Relaxed structures: SrCaPb2O6

In SrCaPb2O6, every Pb atom was replaced by Sn or Hf. Each began in the structure of SrCaPb2O6, and the atoms and the lattice relaxed within its symmetry.

SrCaSn2O6 (Pmc21), relaxed in r2SCAN:
{"group": "Pmc2_1", "cell": {"a": 8.006, "b": 5.616, "c": 5.712}, "sites": [["Ca", "2b", 0.5, 0.2424, 0.0596], ["O", "2a", 0, 0.1761, 0.5278], ["O", "2b", 0.5, 0.3463, 0.4756], ["O", "4c", 0.2126, 0.4557, 0.2191], ["O", "4c", 0.3021, 0.0453, 0.8055], ["Sn", "4c", 0.2545, 0.2509, 0.5123], ["Sr", "2a", 0, 0.2609, 0.9735]]}

SrCaSn2O6 (Pmc21), relaxed in PBEsol:
{"group": "Pmc2_1", "cell": {"a": 7.996, "b": 5.604, "c": 5.719}, "sites": [["Ca", "2b", 0.5, 0.2407, 0.0626], ["O", "2a", 0, 0.1703, 0.5314], ["O", "2b", 0.5, 0.3522, 0.4714], ["O", "4c", 0.2093, 0.4534, 0.2176], ["O", "4c", 0.3052, 0.0476, 0.8077], ["Sn", "4c", 0.2545, 0.2508, 0.5126], ["Sr", "2a", 0, 0.2624, 0.9693]]}

SrCaHf2O6 (Pmc21), relaxed in PBEsol:
{"group": "Pmc2_1", "cell": {"a": 8.039, "b": 5.634, "c": 5.752}, "sites": [["Ca", "2b", 0.5, 0.2422, 0.0577], ["Hf", "4c", 0.2548, 0.2508, 0.5121], ["O", "2a", 0, 0.1727, 0.53], ["O", "2b", 0.5, 0.3517, 0.4731], ["O", "4c", 0.2098, 0.4565, 0.2193], ["O", "4c", 0.3046, 0.0463, 0.8068], ["Sr", "2a", 0, 0.2613, 0.9733]]}

SrCaSn2O6 (Pmc21), held on the lattice of SrCaPb2O6, relaxed in r2SCAN:
{"group": "Pmc2_1", "cell": {"a": 8.271, "b": 5.763, "c": 5.969}, "sites": [["Ca", "2b", 0.5, 0.24, 0.065], ["O", "2a", 0, 0.1792, 0.5316], ["O", "2b", 0.5, 0.3421, 0.4751], ["O", "4c", 0.2133, 0.4599, 0.2223], ["O", "4c", 0.3006, 0.0391, 0.7993], ["Sn", "4c", 0.2544, 0.2517, 0.5118], ["Sr", "2a", 0, 0.2625, 0.9717]]}

SrCaSn2O6 (Pmc21), held on the lattice of SrCaPb2O6, relaxed in PBEsol:
{"group": "Pmc2_1", "cell": {"a": 8.257, "b": 5.752, "c": 5.966}, "sites": [["Ca", "2b", 0.5, 0.2379, 0.0665], ["O", "2a", 0, 0.1726, 0.5359], ["O", "2b", 0.5, 0.3485, 0.4709], ["O", "4c", 0.2093, 0.4578, 0.221], ["O", "4c", 0.3043, 0.0414, 0.8016], ["Sn", "4c", 0.2544, 0.2517, 0.512], ["Sr", "2a", 0, 0.264, 0.9678]]}
